Relaxed structures: TaAl12

The outermost plane of Al on both faces of a (001) film of TaAl12 was replaced by Ti, Ag or In. The film has 26 atoms in its cell. They relaxed, at the in-plane lattice that an earlier step gave it.

A (001) film of TaAl12, about 8 Å thick, relaxed in PBE (GPAW):
26
Lattice="7.6689 0 0 0 7.6689 0 0 0 19.7419" pbc="T T F"
Al 1.392 3.834 6.652
Al 6.277 3.834 6.652
Al 0 1.332 6.756
Al 0 6.337 6.756
Ta 3.834 3.834 7.88
Al 2.432 1.462 7.951
Al 5.237 1.462 7.951
Al 2.432 6.207 7.951
Al 5.237 6.207 7.951
Al 1.467 3.834 9.421
Al 6.202 3.834 9.421
Al 0 1.419 9.489
Al 0 6.25 9.489
Al 2.368 0 10.321
Al 5.301 0 10.321
Al 3.834 2.415 10.253
Al 3.834 5.253 10.253
Al 1.403 2.373 11.791
Al 6.266 2.373 11.791
Al 1.403 5.296 11.791
Al 6.266 5.296 11.791
Ta 0 0 11.862
Al 3.834 2.502 12.985
Al 3.834 5.167 12.985
Al 2.442 0 13.09
Al 5.227 0 13.09

A (001) film of TaAl12, about 8 Å thick, with Ti for the outermost Al, spin-polarized, relaxed in PBE (GPAW):
26
Lattice="7.6689 0 0 0 7.6689 0 0 0 19.4368" pbc="T T F"
Ti 1.334 3.834 6.324
Ti 6.335 3.834 6.324
Ti 0 1.505 6.656
Ti 0 6.163 6.656
Ta 3.834 3.834 7.681
Al 2.424 1.421 7.81
Al 5.245 1.421 7.81
Al 2.424 6.248 7.81
Al 5.245 6.248 7.81
Al 1.426 3.834 9.096
Al 6.243 3.834 9.096
Al 0 1.359 9.369
Al 0 6.31 9.369
Al 3.834 2.476 10.067
Al 3.834 5.193 10.067
Al 2.409 0 10.341
Al 5.26 0 10.341
Al 1.411 2.414 11.627
Al 6.258 2.414 11.627
Al 1.411 5.255 11.627
Al 6.258 5.255 11.627
Ta 0 0 11.755
Ti 3.834 2.329 12.781
Ti 3.834 5.34 12.781
Ti 2.5 0 13.113
Ti 5.169 0 13.113

A (001) film of TaAl12, about 8 Å thick, with Ag for the outermost Al, relaxed in PBE (GPAW):
26
Lattice="7.6689 0 0 0 7.6689 0 0 0 19.4368" pbc="T T F"
Ag 1.417 3.834 6.414
Ag 6.252 3.834 6.414
Ag 0 1.388 6.657
Ag 0 6.281 6.657
Al 2.429 1.443 7.717
Al 5.24 1.443 7.717
Al 2.429 6.226 7.717
Al 5.24 6.226 7.717
Ta 3.834 3.834 7.781
Al 1.485 3.834 9.258
Al 6.184 3.834 9.258
Al 0 1.473 9.399
Al 0 6.196 9.399
Al 3.834 2.362 10.038
Al 3.834 5.307 10.038
Al 2.35 0 10.179
Al 5.319 0 10.179
Ta 0 0 11.656
Al 1.406 2.391 11.72
Al 6.263 2.391 11.72
Al 1.406 5.278 11.72
Al 6.263 5.278 11.72
Ag 3.834 2.447 12.78
Ag 3.834 5.222 12.78
Ag 2.417 0 13.023
Ag 5.252 0 13.023

A (001) film of TaAl12, about 8 Å thick, with In for the outermost Al, relaxed in PBE (GPAW):
26
Lattice="7.6689 0 0 0 7.6689 0 0 0 19.4368" pbc="T T F"
In 1.662 3.834 5.896
In 6.007 3.834 5.896
In 0 1.381 6.351
In 0 6.288 6.351
Ta 3.834 3.834 7.731
Al 2.459 1.432 7.892
Al 5.21 1.432 7.892
Al 2.459 6.237 7.892
Al 5.21 6.237 7.892
Al 1.451 3.834 9.152
Al 6.218 3.834 9.152
Al 0 1.405 9.313
Al 0 6.264 9.313
Al 3.834 2.429 10.124
Al 3.834 5.24 10.124
Al 2.384 0 10.285
Al 5.285 0 10.285
Al 1.376 2.403 11.545
Al 6.293 2.403 11.545
Al 1.376 5.266 11.545
Al 6.293 5.266 11.545
Ta 0 0 11.705
In 3.834 2.453 13.085
In 3.834 5.216 13.085
In 2.172 0 13.541
In 5.496 0 13.541
